Relaxed structures: Sc2SbSe

In Sc2SbSe, every Sc atom was replaced by In or Er. Each began in the structure of Sc2SbSe, and the atoms and the lattice relaxed within its symmetry.

Sc2SbSe (R-3m), relaxed in PBEsol:
{"group": "R-3m", "cell": {"a": 3.94, "c": 19.59}, "sites": [["Sb", "3a", 0, 0, 0], ["Sc", "6c", 0, 0, 0.2442], ["Se", "3b", 0, 0, 0.5]]}

Er2SbSe (R-3m), held on the lattice of Sc2SbSe, spin-polarized, relaxed in PBEsol:
{"group": "R-3m", "cell": {"a": 3.94, "c": 19.59}, "sites": [["Er", "6c", 0, 0, 0.2447], ["Sb", "3a", 0, 0, 0], ["Se", "3b", 0, 0, 0.5]]}
